Relaxed structures: Ta3ZnC2

In Ta3ZnC2, one C atom in 16 was replaced by B or N. All runs used one cell of 48 atoms, in which the atoms and the lattice relaxed.

Ta3ZnC2 (P63/mmc), relaxed in HSE06:
{"group": "P6_3/mmc", "cell": {"a": 3.135, "c": 18.666}, "sites": [["C", "4f", "1/3", "2/3", 0.0707], ["Ta", "2a", 0, 0, 0], ["Ta", "4f", "1/3", "2/3", 0.632], ["Zn", "2b", 0, 0, 0.25]]}

B substituting for C in Ta3ZnC2 (P63/mmc), 1 in 16, relaxed in r2SCAN:
{"group": "P3m1", "cell": {"a": 6.3, "c": 18.542}, "sites": [["B", "1a", 0, 0, 0.572], ["C", "1a", 0, 0, 0.9286], ["C", "1c", "2/3", "1/3", 0.0716], ["C", "1c", "2/3", "1/3", 0.4278], ["C", "3d", 0.0005, 0.5003, 0.5714], ["C", "3d", 0.0006, 0.5003, 0.9287], ["C", "3d", 0.1668, 0.3336, 0.0715], ["C", "3d", 0.1672, 0.3344, 0.428], ["Ta", "1a", 0, 0, 0.1329], ["Ta", "1a", 0, 0, 0.3671], ["Ta", "1b", "1/3", "2/3", 0.0001], ["Ta", "1b", "1/3", "2/3", 0.4998], ["Ta", "1c", "2/3", "1/3", 0.6326], ["Ta", "1c", "2/3", "1/3", 0.8676], ["Ta", "3d", 0.0002, 0.5001, 0.3661], ["Ta", "3d", 0.1665, 0.333, 0.8669], ["Ta", "3d", 0.1687, 0.3374, 0.6342], ["Ta", "3d", 0.3332, 0.1666, 0.0001], ["Ta", "3d", 0.3346, 0.1673, 0.4994], ["Ta", "3d", 0.5, 0.0001, 0.1332], ["Zn", "1b", "1/3", "2/3", 0.2497], ["Zn", "1b", "1/3", "2/3", 0.751], ["Zn", "3d", 0.3315, 0.1658, 0.2498], ["Zn", "3d", 0.3384, 0.1692, 0.7502]]}

B substituting for C in Ta3ZnC2 (P63/mmc), 1 in 16, relaxed in PBEsol:
{"group": "P3m1", "cell": {"a": 6.273, "c": 18.423}, "sites": [["B", "1a", 0, 0, 0.572], ["C", "1a", 0, 0, 0.9286], ["C", "1c", "2/3", "1/3", 0.0715], ["C", "1c", "2/3", "1/3", 0.4277], ["C", "3d", 0.0004, 0.5002, 0.5714], ["C", "3d", 0.0004, 0.5002, 0.9287], ["C", "3d", 0.1668, 0.3337, 0.0715], ["C", "3d", 0.1672, 0.3344, 0.4281], ["Ta", "1a", 0, 0, 0.1329], ["Ta", "1a", 0, 0, 0.3673], ["Ta", "1b", "1/3", "2/3", 0.0001], ["Ta", "1b", "1/3", "2/3", 0.4999], ["Ta", "1c", "2/3", "1/3", 0.6326], ["Ta", "1c", "2/3", "1/3", 0.8675], ["Ta", "3d", 0.0004, 0.5002, 0.3662], ["Ta", "3d", 0.1665, 0.333, 0.867], ["Ta", "3d", 0.1689, 0.3378, 0.6341], ["Ta", "3d", 0.3333, 0.1667, 0.0001], ["Ta", "3d", 0.3356, 0.1678, 0.4992], ["Ta", "3d", 0.5001, 0.0002, 0.1333], ["Zn", "1b", "1/3", "2/3", 0.2498], ["Zn", "1b", "1/3", "2/3", 0.7511], ["Zn", "3d", 0.3306, 0.1653, 0.2499], ["Zn", "3d", 0.3373, 0.1686, 0.7501]]}

B substituting for C in Ta3ZnC2 (P63/mmc), 1 in 16, relaxed in r2SCAN+SOC:
{"group": "P3m1", "cell": {"a": 6.294, "c": 18.558}, "sites": [["B", "1a", 0, 0, 0.5719], ["C", "1a", 0, 0, 0.9286], ["C", "1c", "2/3", "1/3", 0.0715], ["C", "1c", "2/3", "1/3", 0.4279], ["C", "3d", 0.0006, 0.5003, 0.5714], ["C", "3d", 0.0006, 0.5003, 0.9288], ["C", "3d", 0.1668, 0.3336, 0.0714], ["C", "3d", 0.1672, 0.3344, 0.4281], ["Ta", "1a", 0, 0, 0.1329], ["Ta", "1a", 0, 0, 0.3672], ["Ta", "1b", "1/3", "2/3", 0.0001], ["Ta", "1b", "1/3", "2/3", 0.4998], ["Ta", "1c", "2/3", "1/3", 0.6324], ["Ta", "1c", "2/3", "1/3", 0.8677], ["Ta", "3d", 0.0002, 0.5001, 0.3663], ["Ta", "3d", 0.1665, 0.333, 0.867], ["Ta", "3d", 0.1687, 0.3374, 0.634], ["Ta", "3d", 0.3332, 0.1666, 0.0001], ["Ta", "3d", 0.3346, 0.1673, 0.4994], ["Ta", "3d", 0.5, 0.0001, 0.1332], ["Zn", "1b", "1/3", "2/3", 0.2498], ["Zn", "1b", "1/3", "2/3", 0.751], ["Zn", "3d", 0.3315, 0.1657, 0.2499], ["Zn", "3d", 0.3387, 0.1693, 0.7502]]}

B substituting for C in Ta3ZnC2 (P63/mmc), 1 in 16, relaxed in HSE06:
{"group": "P3m1", "cell": {"a": 6.285, "c": 18.652}, "sites": [["B", "1a", 0, 0, 0.5714], ["C", "1a", 0, 0, 0.9292], ["C", "1c", "2/3", "1/3", 0.0709], ["C", "1c", "2/3", "1/3", 0.4285], ["C", "3d", 0.0004, 0.5002, 0.5708], ["C", "3d", 0.0004, 0.5002, 0.9293], ["C", "3d", 0.1668, 0.3336, 0.0709], ["C", "3d", 0.1672, 0.3343, 0.4287], ["Ta", "1a", 0, 0, 0.1316], ["Ta", "1a", 0, 0, 0.3683], ["Ta", "1b", "1/3", "2/3", 0.0001], ["Ta", "1b", "1/3", "2/3", 0.4999], ["Ta", "1c", "2/3", "1/3", 0.6314], ["Ta", "1c", "2/3", "1/3", 0.8689], ["Ta", "3d", 0.0004, 0.5002, 0.3674], ["Ta", "3d", 0.1665, 0.3331, 0.8683], ["Ta", "3d", 0.1688, 0.3376, 0.6329], ["Ta", "3d", 0.3333, 0.1666, 0.0002], ["Ta", "3d", 0.3352, 0.1676, 0.4993], ["Ta", "3d", 0.5, 0.0001, 0.1319], ["Zn", "1b", "1/3", "2/3", 0.2497], ["Zn", "1b", "1/3", "2/3", 0.7512], ["Zn", "3d", 0.3317, 0.1658, 0.2498], ["Zn", "3d", 0.3367, 0.1684, 0.7503]]}

N substituting for C in Ta3ZnC2 (P63/mmc), 1 in 16, relaxed in r2SCAN:
{"group": "P3m1", "cell": {"a": 6.256, "c": 18.672}, "sites": [["C", "1a", 0, 0, 0.9291], ["C", "1c", "2/3", "1/3", 0.071], ["C", "1c", "2/3", "1/3", 0.4299], ["C", "3d", 0.1659, 0.3318, 0.4296], ["C", "3d", 0.1665, 0.3331, 0.0711], ["C", "3d", 0.5003, 0.0007, 0.9289], ["C", "3d", 0.5009, 0.0017, 0.5708], ["N", "1a", 0, 0, 0.5687], ["Ta", "1a", 0, 0, 0.1335], ["Ta", "1a", 0, 0, 0.366], ["Ta", "1b", "1/3", "2/3", 0], ["Ta", "1b", "1/3", "2/3", 0.5003], ["Ta", "1c", "2/3", "1/3", 0.6346], ["Ta", "1c", "2/3", "1/3", 0.8662], ["Ta", "3d", 0.0001, 0.5, 0.1332], ["Ta", "3d", 0.0007, 0.5003, 0.3663], ["Ta", "3d", 0.1667, 0.3333, 0.6341], ["Ta", "3d", 0.1669, 0.3337, 0.8669], ["Ta", "3d", 0.3334, 0.1667, 0], ["Ta", "3d", 0.3369, 0.1685, 0.4994], ["Zn", "1b", "1/3", "2/3", 0.2497], ["Zn", "1b", "1/3", "2/3", 0.7499], ["Zn", "3d", 0.3269, 0.1634, 0.7503], ["Zn", "3d", 0.3354, 0.1677, 0.2499]]}

N substituting for C in Ta3ZnC2 (P63/mmc), 1 in 16, relaxed in PBEsol:
{"group": "P3m1", "cell": {"a": 6.236, "c": 18.523}, "sites": [["C", "1a", 0, 0, 0.9289], ["C", "1c", "2/3", "1/3", 0.0711], ["C", "1c", "2/3", "1/3", 0.4299], ["C", "3d", 0.1659, 0.3319, 0.4293], ["C", "3d", 0.1665, 0.333, 0.0712], ["C", "3d", 0.5003, 0.0006, 0.9288], ["C", "3d", 0.5009, 0.0017, 0.5711], ["N", "1a", 0, 0, 0.5693], ["Ta", "1a", 0, 0, 0.1334], ["Ta", "1a", 0, 0, 0.3661], ["Ta", "1b", "1/3", "2/3", 0.5001], ["Ta", "1b", "1/3", "2/3", 0], ["Ta", "1c", "2/3", "1/3", 0.6346], ["Ta", "1c", "2/3", "1/3", 0.8662], ["Ta", "3d", 0.0001, 0.5, 0.133], ["Ta", "3d", 0.0004, 0.5002, 0.3665], ["Ta", "3d", 0.1665, 0.333, 0.6337], ["Ta", "3d", 0.1669, 0.3337, 0.8669], ["Ta", "3d", 0.3334, 0.1667, 0.9999], ["Ta", "3d", 0.336, 0.168, 0.4996], ["Zn", "1b", "1/3", "2/3", 0.2498], ["Zn", "1b", "1/3", "2/3", 0.7497], ["Zn", "3d", 0.3271, 0.1635, 0.7502], ["Zn", "3d", 0.3362, 0.1681, 0.2499]]}

N substituting for C in Ta3ZnC2 (P63/mmc), 1 in 16, relaxed in r2SCAN+SOC:
{"group": "P3m1", "cell": {"a": 6.251, "c": 18.686}, "sites": [["C", "1a", 0, 0, 0.9291], ["C", "1c", "2/3", "1/3", 0.0709], ["C", "1c", "2/3", "1/3", 0.4299], ["C", "3d", 0.1659, 0.3319, 0.4297], ["C", "3d", 0.1665, 0.3331, 0.0711], ["C", "3d", 0.5003, 0.0007, 0.929], ["C", "3d", 0.5008, 0.0017, 0.5708], ["N", "1a", 0, 0, 0.5686], ["Ta", "1a", 0, 0, 0.1334], ["Ta", "1a", 0, 0, 0.3661], ["Ta", "1b", "1/3", "2/3", 0], ["Ta", "1b", "1/3", "2/3", 0.5003], ["Ta", "1c", "2/3", "1/3", 0.6345], ["Ta", "1c", "2/3", "1/3", 0.8663], ["Ta", "3d", 0, 0.5, 0.1331], ["Ta", "3d", 0.0007, 0.5003, 0.3664], ["Ta", "3d", 0.1667, 0.3333, 0.6341], ["Ta", "3d", 0.1669, 0.3337, 0.867], ["Ta", "3d", 0.3334, 0.1667, 0], ["Ta", "3d", 0.3371, 0.1685, 0.4993], ["Zn", "1b", "1/3", "2/3", 0.2496], ["Zn", "1b", "1/3", "2/3", 0.7499], ["Zn", "3d", 0.3269, 0.1634, 0.7503], ["Zn", "3d", 0.3355, 0.1678, 0.2499]]}

N substituting for C in Ta3ZnC2 (P63/mmc), 1 in 16, relaxed in HSE06:
{"group": "P3m1", "cell": {"a": 6.24, "c": 18.78}, "sites": [["C", "1a", 0, 0, 0.9296], ["C", "1c", "2/3", "1/3", 0.0704], ["C", "1c", "2/3", "1/3", 0.4306], ["C", "3d", 0.1659, 0.3318, 0.4302], ["C", "3d", 0.1666, 0.3331, 0.0705], ["C", "3d", 0.5002, 0.0004, 0.9295], ["C", "3d", 0.5008, 0.0016, 0.5702], ["N", "1a", 0, 0, 0.568], ["Ta", "1a", 0, 0, 0.1322], ["Ta", "1a", 0, 0, 0.3672], ["Ta", "1b", "1/3", "2/3", 0.5003], ["Ta", "1b", "1/3", "2/3", 0], ["Ta", "1c", "2/3", "1/3", 0.6334], ["Ta", "1c", "2/3", "1/3", 0.8677], ["Ta", "3d", 0, 0.5, 0.1318], ["Ta", "3d", 0.0006, 0.5003, 0.3674], ["Ta", "3d", 0.1665, 0.3331, 0.633], ["Ta", "3d", 0.1668, 0.3336, 0.8681], ["Ta", "3d", 0.3334, 0.1667, 0], ["Ta", "3d", 0.3366, 0.1683, 0.4994], ["Zn", "1b", "1/3", "2/3", 0.2496], ["Zn", "1b", "1/3", "2/3", 0.75], ["Zn", "3d", 0.3282, 0.1641, 0.7504], ["Zn", "3d", 0.3358, 0.1679, 0.2498]]}
